Crystal record: SrTaSn2Si2 (Amm2)

SrTaSn2Si2 was modelled from SrTiSn2Si2 (Amm2; itself made from YAlGe by substitution) by replacing Ti by Ta.

Structure relaxed by PBEsol in the program VASP. Relaxed separately: PBE (GPAW).

Computing times, on virtual CPUs of a shared server
Method | k-points | One run
PBEsol (VASP) | 5×9×9 | not given
PBE (GPAW) | 5×9×9 | 2.9 min on 4 CPUs
One run is the wall time to compute the 6-atom cell from scratch, at fixed geometry with those k-points, plus any analysis of its bands, orbitals and charges, which differs between methods.

A machine-learned potential finds that this structure, once disturbed, distorts and gains at least 333 meV per atom. The density of states is a broadened average over interpolated bands, and can be 20% or more from the value at the Fermi level itself.

The crystal is orthorhombic (Amm2). Its primitive cell in POSCAR format:
SrTaSn2Si2
1.0
7.3658 0 0
0 1.8398 4.971
0 -1.8398 4.971
Si Ta Sr Sn
2 1 1 2
Direct
0.5 0.6139 0.6139
0 0.4198 0.4198
0.5 0.3125 0.3125
0 0.6998 0.6998
0.7285 0.977 0.977
0.2715 0.977 0.977

In PBEsol it is unstable against its elements.

Formation energy (eV/atom): PBEsol gives 0.160
Volume per atom (Å³): PBEsol gives 22.45, PBE gives 23.40
Density of states at E_F (states/eV per atom): PBEsol gives 0.53, PBE gives 0.54

It has no band gap in PBEsol. The machine-learned potential SevenNet-l3i5 has no result, as it relaxes the parent to another structure.